Relaxed structures: CaNi4AsP2

In CaNi4AsP2, one P atom in 8 was replaced by S, Se or Sb. All runs used one cell of 32 atoms, in which the atoms and the lattice relaxed.

CaNi4AsP2 (P4/mmm), relaxed in r2SCAN+SOC:
{"group": "P4/mmm", "cell": {"a": 3.896, "c": 7.265}, "sites": [["As", "1b", 0, 0, 0.5], ["Ca", "1a", 0, 0, 0], ["Ni", "4i", 0, 0.5, 0.3138], ["P", "2h", 0.5, 0.5, 0.1606]]}

CaNi4AsP2 (P4/mmm), relaxed in HSE06:
{"group": "P4/mmm", "cell": {"a": 3.902, "c": 7.187}, "sites": [["As", "1b", 0, 0, 0.5], ["Ca", "1a", 0, 0, 0], ["Ni", "4i", 0, 0.5, 0.3136], ["P", "2h", 0.5, 0.5, 0.1591]]}

S substituting for P in CaNi4AsP2 (P4/mmm), 1 in 8, relaxed in r2SCAN:
{"group": "I4mm", "cell": {"a": 7.777, "c": 14.762}, "sites": [["As", "8c", 0.2491, 0.2491, 0.0002], ["Ca", "8c", 0.2405, 0.2405, 0.7506], ["Ni", "8d", 0, 0.2468, 0.0964], ["Ni", "8d", 0, 0.2469, 0.4048], ["Ni", "8d", 0, 0.2608, 0.5876], ["Ni", "8d", 0, 0.2626, 0.912], ["P", "2a", 0, 0, 0.1729], ["P", "2a", 0, 0, 0.3281], ["P", "2a", 0, 0, 0.6448], ["P", "4b", 0, 0.5, 0.172], ["P", "4b", 0, 0.5, 0.3296], ["S", "2a", 0, 0, 0.8446]]}

S substituting for P in CaNi4AsP2 (P4/mmm), 1 in 8, relaxed in PBEsol:
{"group": "I4mm", "cell": {"a": 7.741, "c": 14.57}, "sites": [["As", "8c", 0.2495, 0.2495, 0.5002], ["Ca", "8c", 0.2444, 0.2444, 0.2504], ["Ni", "8d", 0, 0.2478, 0.5954], ["Ni", "8d", 0, 0.2487, 0.9059], ["Ni", "8d", 0, 0.2553, 0.4094], ["Ni", "8d", 0, 0.2571, 0.09], ["P", "2a", 0, 0, 0.1529], ["P", "2a", 0, 0, 0.6725], ["P", "2a", 0, 0, 0.8291], ["P", "4b", 0, 0.5, 0.1718], ["P", "4b", 0, 0.5, 0.3299], ["S", "2a", 0, 0, 0.337]]}

S substituting for P in CaNi4AsP2 (P4/mmm), 1 in 8, relaxed in HSE06 (doubtful: the result may have an error that comes from the set-up or the analysis):
{"group": "I4mm", "cell": {"a": 7.784, "c": 14.656}, "sites": [["As", "8c", 0.2481, 0.2481, 0.0005], ["Ca", "8c", 0.2356, 0.2356, 0.7511], ["Ni", "8d", 0, 0.2433, 0.404], ["Ni", "8d", 0, 0.2441, 0.098], ["Ni", "8d", 0, 0.2686, 0.5848], ["Ni", "8d", 0, 0.2732, 0.9145], ["P", "2a", 0, 0, 0.1746], ["P", "2a", 0, 0, 0.3262], ["P", "2a", 0, 0, 0.634], ["P", "4b", 0, 0.5, 0.1749], ["P", "4b", 0, 0.5, 0.3276], ["S", "2a", 0, 0, 0.8487]]}

Se substituting for P in CaNi4AsP2 (P4/mmm), 1 in 8, relaxed in r2SCAN:
{"group": "I4mm", "cell": {"a": 7.824, "c": 14.736}, "sites": [["As", "8c", 0.2492, 0.2492, 0.5003], ["Ca", "8c", 0.2423, 0.2423, 0.2501], ["Ni", "8d", 0, 0.2446, 0.9038], ["Ni", "8d", 0, 0.2471, 0.5961], ["Ni", "8d", 0, 0.2599, 0.0875], ["Ni", "8d", 0, 0.2803, 0.4164], ["P", "2a", 0, 0, 0.1452], ["P", "2a", 0, 0, 0.6711], ["P", "2a", 0, 0, 0.827], ["P", "4b", 0, 0.5, 0.1708], ["P", "4b", 0, 0.5, 0.3267], ["Se", "2a", 0, 0, 0.3452]]}

Se substituting for P in CaNi4AsP2 (P4/mmm), 1 in 8, relaxed in PBEsol:
{"group": "I4mm", "cell": {"a": 7.785, "c": 14.578}, "sites": [["As", "8c", 0.2496, 0.2496, 0.0003], ["Ca", "8c", 0.2455, 0.2455, 0.7499], ["Ni", "8d", 0, 0.2462, 0.4047], ["Ni", "8d", 0, 0.248, 0.0952], ["Ni", "8d", 0, 0.2572, 0.5896], ["Ni", "8d", 0, 0.2727, 0.9139], ["P", "2a", 0, 0, 0.1709], ["P", "2a", 0, 0, 0.3278], ["P", "2a", 0, 0, 0.6516], ["P", "4b", 0, 0.5, 0.1707], ["P", "4b", 0, 0.5, 0.3275], ["Se", "2a", 0, 0, 0.8387]]}

Se substituting for P in CaNi4AsP2 (P4/mmm), 1 in 8, relaxed in HSE06 (doubtful: the result may have an error that comes from the set-up or the analysis):
{"group": "I4mm", "cell": {"a": 7.826, "c": 14.674}, "sites": [["As", "8c", 0.2477, 0.2477, 0.0006], ["Ca", "8c", 0.2362, 0.2362, 0.7506], ["Ni", "8d", 0, 0.2403, 0.4019], ["Ni", "8d", 0, 0.2445, 0.098], ["Ni", "8d", 0, 0.2688, 0.5832], ["Ni", "8d", 0, 0.2971, 0.9212], ["P", "2a", 0, 0, 0.1726], ["P", "2a", 0, 0, 0.3244], ["P", "2a", 0, 0, 0.6337], ["P", "4b", 0, 0.5, 0.1734], ["P", "4b", 0, 0.5, 0.3233], ["Se", "2a", 0, 0, 0.8538]]}

Sb substituting for P in CaNi4AsP2 (P4/mmm), 1 in 8, relaxed in r2SCAN:
{"group": "I4mm", "cell": {"a": 7.881, "c": 14.636}, "sites": [["As", "8c", 0.2498, 0.2498, 0.4999], ["Ca", "8c", 0.2492, 0.2492, 0.7484], ["Ni", "8d", 0, 0.2416, 0.4035], ["Ni", "8d", 0, 0.2481, 0.0935], ["Ni", "8d", 0, 0.2536, 0.5903], ["Ni", "8d", 0, 0.2956, 0.9184], ["P", "2a", 0, 0, 0.1673], ["P", "2a", 0, 0, 0.326], ["P", "2a", 0, 0, 0.6603], ["P", "4b", 0, 0.5, 0.1674], ["P", "4b", 0, 0.5, 0.3222], ["Sb", "2a", 0, 0, 0.8508]]}

Sb substituting for P in CaNi4AsP2 (P4/mmm), 1 in 8, relaxed in PBEsol:
{"group": "I4mm", "cell": {"a": 7.838, "c": 14.545}, "sites": [["As", "8c", 0.2497, 0.2497, 0.9998], ["Ca", "8c", 0.249, 0.249, 0.2485], ["Ni", "8d", 0, 0.242, 0.9033], ["Ni", "8d", 0, 0.2485, 0.5936], ["Ni", "8d", 0, 0.2527, 0.0905], ["Ni", "8d", 0, 0.2961, 0.4185], ["P", "2a", 0, 0, 0.162], ["P", "2a", 0, 0, 0.6676], ["P", "2a", 0, 0, 0.8255], ["P", "4b", 0, 0.5, 0.167], ["P", "4b", 0, 0.5, 0.3214], ["Sb", "2a", 0, 0, 0.3517]]}

Sb substituting for P in CaNi4AsP2 (P4/mmm), 1 in 8, relaxed in r2SCAN+SOC:
{"group": "I4mm", "cell": {"a": 7.882, "c": 14.634}, "sites": [["As", "8c", 0.2497, 0.2497, 0], ["Ca", "8c", 0.2491, 0.2491, 0.2484], ["Ni", "8d", 0, 0.2416, 0.9035], ["Ni", "8d", 0, 0.2479, 0.5935], ["Ni", "8d", 0, 0.2539, 0.0902], ["Ni", "8d", 0, 0.2957, 0.4185], ["P", "2a", 0, 0, 0.16], ["P", "2a", 0, 0, 0.6675], ["P", "2a", 0, 0, 0.826], ["P", "4b", 0, 0.5, 0.1674], ["P", "4b", 0, 0.5, 0.3222], ["Sb", "2a", 0, 0, 0.3509]]}

Sb substituting for P in CaNi4AsP2 (P4/mmm), 1 in 8, relaxed in HSE06:
{"group": "I4mm", "cell": {"a": 7.885, "c": 14.517}, "sites": [["As", "8c", 0.2497, 0.2497, 0.0002], ["Ca", "8c", 0.2459, 0.2459, 0.7481], ["Ni", "8d", 0, 0.2383, 0.4027], ["Ni", "8d", 0, 0.2448, 0.0944], ["Ni", "8d", 0, 0.2604, 0.588], ["Ni", "8d", 0, 0.3039, 0.9207], ["P", "2a", 0, 0, 0.1691], ["P", "2a", 0, 0, 0.3242], ["P", "2a", 0, 0, 0.6556], ["P", "4b", 0, 0.5, 0.1687], ["P", "4b", 0, 0.5, 0.3198], ["Sb", "2a", 0, 0, 0.8576]]}
